Rb4CdCo3F12 (P1)

The starting structure is that of Cs4CdNi3F12 (R-3m), with Ni replaced by Co, and Cs replaced by Rb.

Method
VASP relaxed the atoms and the lattice in PBE+U, with PBE PAW potentials (F, Co, Rb_sv, Cd), a 520 eV cutoff, Gaussian smearing of 0.05 eV, U = 3.32 eV on Co d and 4×4×4 k-points along the computed cell's own vectors. r2SCAN was run once at that geometry, with no U, from the same starting spins. The spins are collinear and spin–orbit coupling is left out, so no moment has an orbital part. An atom's moment is the part within a sphere round it, so the atoms' moments needn't add up to the cell's. In a test, such moments on V to Ni lay typically 0.2 to 0.4 μB from measured ordered moments. In a test, a search of spin orders like the one below ended with antiparallel spins for three in four known antiferromagnets, and with parallel ones for seven in eight ferromagnets.

Computing times, on virtual CPUs of a shared Intel Xeon server
Method | k-points | Work | Runs | Total CPU time
PBE+U (VASP) | 4×4×4 | 1 cell of 20 atoms, relaxed | 19 | 33 h
r2SCAN (VASP) | 4×4×4 | 1 cell of 20 atoms, fixed geometry | 1 | 38 h
A total includes any relaxation, mostly from another method's geometry, and further runs for band edges, spin states, other properties or references, whose cells and meshes can differ.

The relaxed crystal lies within 0.1 Å of the higher symmetry C2/m. In a test of crystals so near a higher symmetry, about one in twenty had stopped over 1 meV per atom short of its minimum. The PBE+U formation energy is against the pure elements, each relaxed by the same method but with no U on Co. It includes the fitted corrections of Wang et al. (2021) that the Materials Project uses: −0.462 eV for each F and −1.638 eV for each Co. In a test on known compounds, such values lay typically 0.05 eV per atom from measured enthalpies, and over 0.18 in one case of ten. It doesn't show whether the crystal is stable against other compounds.

Structure
The crystal is triclinic (P1). Its 20-atom cell in JSON:
{"lattice_angstrom": [[-6.1647, -0.0059, 0.0435], [3.0772, -5.3247, 0.0086], [3.0126, 1.7213, 10.1421]], "species": ["F", "F", "F", "F", "F", "F", "F", "F", "F", "F", "F", "F", "Co", "Co", "Co", "Rb", "Rb", "Rb", "Rb", "Cd"], "fractional": [[0.7651, 0.1587, 0.3733], [0.7654, 0.6081, 0.3721], [0.8792, 0.6762, 0.116], [0.1162, 0.3263, 0.8824], [0.8814, 0.2, 0.1195], [0.2387, 0.8432, 0.6247], [0.1125, 0.8024, 0.8759], [0.2362, 0.3964, 0.6261], [0.8007, 0.3999, 0.6356], [0.4124, 0.2049, 0.1417], [0.5851, 0.798, 0.8596], [0.1986, 0.6001, 0.3627], [0.8107, 0.4051, 0.2319], [0.1915, 0.5975, 0.7663], [0.0, 0.501, 0.4991], [0.427, 0.7139, 0.1472], [0.7419, 0.8725, 0.6076], [0.5779, 0.2891, 0.8518], [0.2583, 0.1301, 0.3919], [0.0006, 0.0015, 0.9995]]}

Spin moments in μB, in the same order of atoms:
PBE+U: 0.06 0.06 0.03 0.03 0.03 0.06 0.03 0.06 0.06 0.03 0.03 0.06 2.78 2.78 2.76 0.00 0.00 0.00 0.00 0.02
r2SCAN: 0.07 0.07 0.04 0.04 0.04 0.07 0.03 0.07 0.07 0.03 0.04 0.07 2.76 2.76 2.72 0.00 0.00 0.00 0.00 0.02

Results
Net spin moment of the 20-atom cell: PBE+U gives 9.00 μB, r2SCAN gives 9.00 μB
Formation energy: PBE+U gives −2.663 eV/atom
Volume: PBE+U gives 16.71 Å³ per atom

In PBE+U the state given has parallel spins, and a gap at the computed k-points. Its spins started with sizes of 4 μB on Co. The crystal was first relaxed from a start with parallel spins, and two other patterns of signs were then tried at that geometry. The first state was taken further. The nearest other had antiparallel spins that don't cancel, with a net moment of 3.03 μB for this cell, and lay 279 meV per atom of Co above it. An order that wasn't tried may lie lower. While the symmetry was kept, the lowest of these states had partly filled d levels and no gap. So it was relaxed again with no symmetry, which lets the d orbitals fill otherwise. That lowered it by 89 meV per atom, and gave the structure and values here. The orders weren't compared again. Any distortions of under 0.02 Å were then averaged out. The crystal started in the space group R-3m and ended in P1. That change may belong to this one state at 0 K, and need not be seen in a sample.